Trigonal AgAlPCl from first principles

The starting structure is that of MnSe (P6_3mc), with Se replaced by equal parts of P and Cl and Mn replaced by equal parts of Ag and Al in one ordered arrangement.

We optimised the atoms and lattice with plane-wave rev-vdW-DF2 in VASP, keeping the symmetry. We then ran r2SCAN (GPAW) on the result. For comparison we relaxed it with LDA (GPAW).

Computing times, on virtual CPUs of a shared server
Method | k-points | One run
rev-vdW-DF2 (VASP) | 11×11×6 | not given
LDA (GPAW) | 11×11×6 | 94 s on 2 CPUs
r2SCAN (GPAW) | 11×11×6 | 2.2 min on 4 CPUs
One run is the wall time to compute the 4-atom cell from scratch, at fixed geometry with those k-points, plus any analysis of its bands, orbitals and charges, which differs between methods.

A machine-learned potential finds that this structure, once disturbed, distorts and gains at least 300 meV per atom. The density of states is a broadened average over interpolated bands, and can be 20% or more from the value at the Fermi level itself. The formation energy's elemental references include orthorhombic P. The Fermi velocity is from interpolated bands, which at times puts it 10 to 20% too low.

The crystal is trigonal (P3m1). Its primitive cell in fractional coordinates:
a, b, c = 4.19, 4.19, 6.619 Å; α, β, γ = 90°, 90°, 120°
Al 0 0 0.5556
P 0 0 0.8983
Cl 0.6667 0.3333 0.3944
Ag 0.6667 0.3333 0.9037

Method | Formation energy (eV/atom) | Volume per atom (Å³) | Density of states at E_F (states/eV per atom) | Mean Fermi velocity (10⁵ m/s)
rev-vdW-DF2 | −0.093 | 25.16 | 0.39 | 4.0
r2SCAN | n/a | n/a | 0.33 | 4.5
LDA | −0.102 | 23.29 | 0.37 | 4.1

It has no band gap in rev-vdW-DF2.